Crystal record: Ba3Mn4Bi6Sb2 (Pbam)

The starting structure is that of Ca3Pd4Bi8 (Pbam), with Pd replaced by Mn, the Bi on one of its sites replaced by Sb, and Ca replaced by Ba.

VASP relaxed the atoms and the lattice in PBE, with PBE PAW potentials (Mn_pv, Sb, Ba_sv_GW, Bi), a 520 eV cutoff, Gaussian smearing of 0.1 eV and 3×1×7 k-points along the computed cell's own vectors. The spins are collinear and spin–orbit coupling is left out, so no moment has an orbital part. An atom's moment is the part within a sphere round it, so the atoms' moments needn't add up to the cell's. In a test, such moments on V to Ni lay typically 0.2 to 0.4 μB from measured ordered moments. In a test, a search of spin orders like the one below ended with antiparallel spins for three in four known antiferromagnets, and with parallel ones for seven in eight ferromagnets.

Computing times, on virtual CPUs of a shared Intel Xeon server
Method | k-points | Work | Runs | Total CPU time
PBE (VASP) | 3×1×7 | 1 cell of 30 atoms, relaxed | 7 | 11 h
A total includes any relaxation, mostly from another method's geometry, and further runs for band edges, spin states, other properties or references, whose cells and meshes can differ.

The atoms moved far, or the cell changed much in shape, as it relaxed. So its bonds may not be those of the starting structure. The PBE formation energy is against the pure elements, each relaxed by the same method, and has no fitted corrections. In a test on known compounds, such values lay typically 0.05 eV per atom from measured enthalpies, and over 0.18 in one case of ten. It doesn't show whether the crystal is stable against other compounds.

The crystal is orthorhombic, Pbam (No. 55), with a = 10.375 Å, b = 22.421 Å, c = 4.122 Å. These and the sites are of the conventional cell, and the computed one has 30 atoms.

Element | Site | Position | Spin moment in PBE (μB)
Mn | 4h | 0.0804, 0.4580, 1/2 | 3.53
Mn | 4g | 0.4191, 0.3276, 0 | 3.46
Sb | 4h | 0.3503, 0.2497, 1/2 | −0.07
Ba | 2a | 0, 0, 0 | 0.00
Ba | 4g | 0.0892, 0.3109, 0 | 0.02
Bi | 4h | 0.1149, 0.1585, 1/2 | −0.16
Bi | 4g | 0.3808, 0.0497, 0 | −0.19
Bi | 4h | 0.3153, 0.4044, 1/2 | −0.17

Net spin moment of the 30-atom cell: PBE gives 27.74 μB
Formation energy: PBE gives −0.149 eV/atom
Volume: PBE gives 31.96 Å³ per atom

In PBE the state given has parallel spins, and no gap or one of under 0.1 eV. Its spins started with sizes of 4 μB on Mn. The crystal was first relaxed from a start with parallel spins, and two other patterns of signs were then tried at that geometry. The first state is the one given. The nearest other had antiparallel spins that cancel, and lay within 1 meV per atom of Mn of it, above or below. So small a difference leaves the true order open. The relaxation kept the symmetry of the atoms and their starting spins. Any distortions of under 0.02 Å were then averaged out.